Relaxed structures: AlVO4

Hydrostatic pressure was applied to AlVO4. The atoms and the lattice relaxed at each pressure.

AlVO4 (F-43m), relaxed in SCAN+rVV10 (VASP):
{"group": "F-43m", "cell": {"a": 7.942}, "sites": [["Al", "4a", 0, 0, 0], ["O", "16e", 0.1266, 0.1266, 0.1266], ["V", "4c", 0.25, 0.25, 0.25]]}

AlVO4 (F-43m), at 1.5 GPa, relaxed in HSE06 (VASP):
{"group": "F-43m", "cell": {"a": 7.894}, "sites": [["Al", "4a", 0, 0, 0], ["O", "16e", 0.1269, 0.1269, 0.8731], ["V", "4d", 0.25, 0.25, 0.75]]}

AlVO4 (F-43m), at 1.5 GPa, relaxed in PBEsol (Quantum ESPRESSO):
{"group": "F-43m", "cell": {"a": 7.935}, "sites": [["Al", "4a", 0, 0, 0], ["O", "16e", 0.1268, 0.1268, 0.8732], ["V", "4d", 0.25, 0.25, 0.75]]}

AlVO4 (F-43m), at 1.5 GPa, relaxed in r2SCAN (VASP):
{"group": "F-43m", "cell": {"a": 7.921}, "sites": [["Al", "4a", 0, 0, 0], ["O", "16e", 0.1264, 0.1264, 0.8736], ["V", "4d", 0.25, 0.25, 0.75]]}

AlVO4 (F-43m), at 1.5 GPa, relaxed in SCAN+rVV10 (VASP):
{"group": "F-43m", "cell": {"a": 7.908}, "sites": [["Al", "4a", 0, 0, 0], ["O", "16e", 0.1264, 0.1264, 0.1264], ["V", "4c", 0.25, 0.25, 0.25]]}

AlVO4 (F-43m), at 1.5 GPa, relaxed in LDA+U (SIESTA):
{"group": "F-43m", "cell": {"a": 7.914}, "sites": [["Al", "4a", 0, 0, 0], ["O", "16e", 0.1266, 0.1266, 0.8734], ["V", "4d", 0.25, 0.25, 0.75]]}

AlVO4 (F-43m), at 3 GPa, relaxed in HSE06 (VASP):
{"group": "F-43m", "cell": {"a": 7.861}, "sites": [["Al", "4a", 0, 0, 0], ["O", "16e", 0.1268, 0.1268, 0.1268], ["V", "4c", 0.25, 0.25, 0.25]]}

AlVO4 (F-43m), at 3 GPa, relaxed in PBEsol (Quantum ESPRESSO):
{"group": "F-43m", "cell": {"a": 7.899}, "sites": [["Al", "4a", 0, 0, 0], ["O", "16e", 0.1266, 0.1266, 0.8734], ["V", "4d", 0.25, 0.25, 0.75]]}

AlVO4 (F-43m), at 3 GPa, relaxed in r2SCAN (VASP):
{"group": "F-43m", "cell": {"a": 7.886}, "sites": [["Al", "4a", 0, 0, 0], ["O", "16e", 0.1263, 0.1263, 0.8737], ["V", "4d", 0.25, 0.25, 0.75]]}

AlVO4 (F-43m), at 3 GPa, relaxed in SCAN+rVV10 (VASP):
{"group": "F-43m", "cell": {"a": 7.875}, "sites": [["Al", "4a", 0, 0, 0], ["O", "16e", 0.1263, 0.1263, 0.1263], ["V", "4c", 0.25, 0.25, 0.25]]}

AlVO4 (F-43m), at 3 GPa, relaxed in LDA+U (SIESTA):
{"group": "F-43m", "cell": {"a": 7.878}, "sites": [["Al", "4a", 0, 0, 0], ["O", "16e", 0.1265, 0.1265, 0.8735], ["V", "4d", 0.25, 0.25, 0.75]]}

AlVO4 (F-43m), at 4.5 GPa, relaxed in HSE06 (VASP):
{"group": "F-43m", "cell": {"a": 7.828}, "sites": [["Al", "4a", 0, 0, 0], ["O", "16e", 0.1266, 0.1266, 0.8734], ["V", "4d", 0.25, 0.25, 0.75]]}

AlVO4 (F-43m), at 4.5 GPa, relaxed in PBEsol (Quantum ESPRESSO):
{"group": "F-43m", "cell": {"a": 7.865}, "sites": [["Al", "4a", 0, 0, 0], ["O", "16e", 0.1265, 0.1265, 0.1265], ["V", "4c", 0.25, 0.25, 0.25]]}

AlVO4 (F-43m), at 4.5 GPa, relaxed in r2SCAN (VASP):
{"group": "F-43m", "cell": {"a": 7.854}, "sites": [["Al", "4a", 0, 0, 0], ["O", "16e", 0.1262, 0.1262, 0.1262], ["V", "4c", 0.25, 0.25, 0.25]]}

AlVO4 (F-43m), at 4.5 GPa, relaxed in SCAN+rVV10 (VASP):
{"group": "F-43m", "cell": {"a": 7.843}, "sites": [["Al", "4a", 0, 0, 0], ["O", "16e", 0.1262, 0.1262, 0.8738], ["V", "4d", 0.25, 0.25, 0.75]]}

AlVO4 (F-43m), at 4.5 GPa, relaxed in LDA+U (SIESTA):
{"group": "F-43m", "cell": {"a": 7.844}, "sites": [["Al", "4a", 0, 0, 0], ["O", "16e", 0.1263, 0.1263, 0.8737], ["V", "4d", 0.25, 0.25, 0.75]]}

AlVO4 (F-43m), at 6 GPa, relaxed in HSE06 (VASP):
{"group": "F-43m", "cell": {"a": 7.798}, "sites": [["Al", "4a", 0, 0, 0], ["O", "16e", 0.1265, 0.1265, 0.8735], ["V", "4d", 0.25, 0.25, 0.75]]}

AlVO4 (F-43m), at 6 GPa, relaxed in PBEsol (Quantum ESPRESSO):
{"group": "F-43m", "cell": {"a": 7.832}, "sites": [["Al", "4a", 0, 0, 0], ["O", "16e", 0.1264, 0.1264, 0.8736], ["V", "4d", 0.25, 0.25, 0.75]]}

AlVO4 (F-43m), at 6 GPa, relaxed in r2SCAN (VASP):
{"group": "F-43m", "cell": {"a": 7.823}, "sites": [["Al", "4a", 0, 0, 0], ["O", "16e", 0.126, 0.126, 0.874], ["V", "4d", 0.25, 0.25, 0.75]]}

AlVO4 (F-43m), at 6 GPa, relaxed in SCAN+rVV10 (VASP):
{"group": "F-43m", "cell": {"a": 7.813}, "sites": [["Al", "4a", 0, 0, 0], ["O", "16e", 0.1261, 0.1261, 0.1261], ["V", "4c", 0.25, 0.25, 0.25]]}

AlVO4 (F-43m), at 6 GPa, relaxed in LDA+U (SIESTA):
{"group": "F-43m", "cell": {"a": 7.812}, "sites": [["Al", "4a", 0, 0, 0], ["O", "16e", 0.1262, 0.1262, 0.8738], ["V", "4d", 0.25, 0.25, 0.75]]}
